Relaxed structures: Na4Ag4SeSTe2

Biaxial strain was applied to Na4Ag4SeSTe2 in the (001) plane. Positive strain is tensile. The atoms and the rest of the lattice relaxed, so that the only stress is the imposed one.

Na4Ag4SeSTe2 (I4mm), +1.2% biaxial strain in the (001) plane, relaxed in r2SCAN (VASP):
{"group": "I4mm", "cell": {"a": 6.219, "c": 14.539}, "sites": [["Ag", "8c", 0.2458, 0.2458, 0.2429], ["Na", "2a", 0, 0, 0.4227], ["Na", "2a", 0, 0, 0.9306], ["Na", "4b", 0, 0.5, 0.0872], ["S", "2a", 0, 0, 0.129], ["Se", "2a", 0, 0, 0.6252], ["Te", "4b", 0, 0.5, 0.3732]]}

Na4Ag4SeSTe2 (I4mm), +1.2% biaxial strain in the (001) plane, relaxed in PBEsol (VASP):
{"group": "I4mm", "cell": {"a": 6.17, "c": 14.371}, "sites": [["Ag", "8c", 0.2455, 0.2455, 0.243], ["Na", "2a", 0, 0, 0.4218], ["Na", "2a", 0, 0, 0.9284], ["Na", "4b", 0, 0.5, 0.0873], ["S", "2a", 0, 0, 0.1316], ["Se", "2a", 0, 0, 0.6278], ["Te", "4b", 0, 0.5, 0.3719]]}

Na4Ag4SeSTe2 (I4mm), +2.4% biaxial strain in the (001) plane, relaxed in r2SCAN (VASP):
{"group": "I4mm", "cell": {"a": 6.293, "c": 14.385}, "sites": [["Ag", "8c", 0.2437, 0.2437, 0.2431], ["Na", "2a", 0, 0, 0.4233], ["Na", "2a", 0, 0, 0.9271], ["Na", "4b", 0, 0.5, 0.0877], ["S", "2a", 0, 0, 0.1289], ["Se", "2a", 0, 0, 0.6275], ["Te", "4b", 0, 0.5, 0.3727]]}

Na4Ag4SeSTe2 (I4mm), +2.4% biaxial strain in the (001) plane, relaxed in PBEsol (VASP):
{"group": "I4mm", "cell": {"a": 6.243, "c": 14.211}, "sites": [["Ag", "8c", 0.2438, 0.2438, 0.243], ["Na", "2a", 0, 0, 0.4217], ["Na", "2a", 0, 0, 0.9264], ["Na", "4b", 0, 0.5, 0.0882], ["S", "2a", 0, 0, 0.1316], ["Se", "2a", 0, 0, 0.6296], ["Te", "4b", 0, 0.5, 0.3712]]}

Na4Ag4SeSTe2 (I4mm), +3.6% biaxial strain in the (001) plane, relaxed in r2SCAN (VASP):
{"group": "I4mm", "cell": {"a": 6.366, "c": 14.222}, "sites": [["Ag", "8c", 0.2422, 0.2422, 0.243], ["Na", "2a", 0, 0, 0.4227], ["Na", "2a", 0, 0, 0.9259], ["Na", "4b", 0, 0.5, 0.0886], ["S", "2a", 0, 0, 0.1293], ["Se", "2a", 0, 0, 0.6292], ["Te", "4b", 0, 0.5, 0.3719]]}

Na4Ag4SeSTe2 (I4mm), +3.6% biaxial strain in the (001) plane, relaxed in PBEsol (VASP):
{"group": "I4mm", "cell": {"a": 6.316, "c": 14.049}, "sites": [["Ag", "8c", 0.2415, 0.2415, 0.243], ["Na", "2a", 0, 0, 0.4222], ["Na", "2a", 0, 0, 0.9241], ["Na", "4b", 0, 0.5, 0.089], ["S", "2a", 0, 0, 0.1312], ["Se", "2a", 0, 0, 0.6318], ["Te", "4b", 0, 0.5, 0.3704]]}

Na4Ag4SeSTe2 (I4mm), +3.6% biaxial strain in the (001) plane, other dimensions held, relaxed in r2SCAN (VASP):
{"group": "I4mm", "cell": {"a": 6.366, "c": 14.682}, "sites": [["Ag", "8c", 0.2428, 0.2428, 0.243], ["Na", "2a", 0, 0, 0.4235], ["Na", "2a", 0, 0, 0.928], ["Na", "4b", 0, 0.5, 0.0876], ["S", "2a", 0, 0, 0.131], ["Se", "2a", 0, 0, 0.6297], ["Te", "4b", 0, 0.5, 0.3703]]}

Na4Ag4SeSTe2 (I4mm), +3.6% biaxial strain in the (001) plane, other dimensions held, relaxed in PBEsol (VASP):
{"group": "I4mm", "cell": {"a": 6.316, "c": 14.534}, "sites": [["Ag", "8c", 0.2418, 0.2418, 0.243], ["Na", "2a", 0, 0, 0.4228], ["Na", "2a", 0, 0, 0.9245], ["Na", "4b", 0, 0.5, 0.0883], ["S", "2a", 0, 0, 0.1337], ["Se", "2a", 0, 0, 0.6331], ["Te", "4b", 0, 0.5, 0.3685]]}
